Relaxed structures: Tl3Al3P3SbAs2

One point defect at a time was put into Tl3Al3P3SbAs2: As vacancy; Tl vacancy (next to 3 P and 1 Sb); As-on-Tl antisite (next to 1 As and 3 P). The perfect cell has 36 atoms. Its lattice was held, and the atoms relaxed.

A neutral As vacancy in Tl3Al3P3SbAs2 (P31m), 36-atom cell, spin-polarized, relaxed in PBEsol (GPAW) (doubtful):
{"group": "R3", "cell": {"a": 12.523, "c": 20.511}, "sites": [["Al", "9b", 0.0914, 0.5364, 0.3854], ["Al", "9b", 0.0978, 0.2117, 0.0476], ["Al", "9b", 0.0979, 0.2154, 0.3866], ["As", "3a", 0, 0, 0.0923], ["As", "3a", 0, 0, 0.4271], ["As", "9b", 0.0067, 0.3341, 0.0948], ["P", "9b", 0.0967, 0.1976, 0.9319], ["P", "9b", 0.1078, 0.2214, 0.6058], ["P", "9b", 0.1079, 0.2196, 0.2718], ["Sb", "9b", 0.0052, 0.6694, 0.0959], ["Tl", "3a", 0, 0, 0.2231], ["Tl", "3a", 0, 0, 0.5586], ["Tl", "3a", 0, 0, 0.8417], ["Tl", "9b", 0.001, 0.3405, 0.5614], ["Tl", "9b", 0.0022, 0.6617, 0.5686]]}

A neutral Tl vacancy (next to 3 P and 1 Sb) in Tl3Al3P3SbAs2 (P31m), 36-atom cell, spin-polarized, relaxed in PBEsol (GPAW):
{"group": "R3m", "cell": {"a": 12.523, "c": 20.511}, "sites": [["Al", "9b", 0.0978, 0.5489, 0.0524], ["Al", "9b", 0.0998, 0.5499, 0.7126], ["Al", "9b", 0.1005, 0.5503, 0.3879], ["As", "18c", 0.001, 0.3357, 0.7586], ["P", "9b", 0.0986, 0.1972, 0.9311], ["P", "9b", 0.1074, 0.5537, 0.9368], ["P", "9b", 0.1089, 0.5544, 0.2717], ["Sb", "3a", 0, 0, 0.0905], ["Sb", "3a", 0, 0, 0.4248], ["Sb", "3a", 0, 0, 0.7693], ["Tl", "3a", 0, 0, 0.228], ["Tl", "3a", 0, 0, 0.5617], ["Tl", "18c", 0.0035, 0.3284, 0.8917]]}

A neutral As-on-Tl antisite (next to 1 As and 3 P) in Tl3Al3P3SbAs2 (P31m), 36-atom cell, relaxed in PBEsol (GPAW):
{"group": "R3", "cell": {"a": 12.523, "c": 20.511}, "sites": [["Al", "9b", 0.0977, 0.2142, 0.7208], ["Al", "9b", 0.0979, 0.2139, 0.3844], ["Al", "9b", 0.0989, 0.2167, 0.052], ["As", "3a", 0, 0, 0.0902], ["As", "3a", 0, 0, 0.4235], ["As", "3a", 0, 0, 0.5602], ["As", "3a", 0, 0, 0.7614], ["As", "9b", 0.0008, 0.335, 0.0907], ["P", "9b", 0.1031, 0.2098, 0.6052], ["P", "9b", 0.1076, 0.2226, 0.9365], ["P", "9b", 0.1077, 0.2203, 0.2693], ["Sb", "9b", 0.0004, 0.6659, 0.091], ["Tl", "3a", 0, 0, 0.2214], ["Tl", "3a", 0, 0, 0.8923], ["Tl", "9b", 0.0019, 0.6672, 0.2286], ["Tl", "9b", 0.0043, 0.3368, 0.222]]}
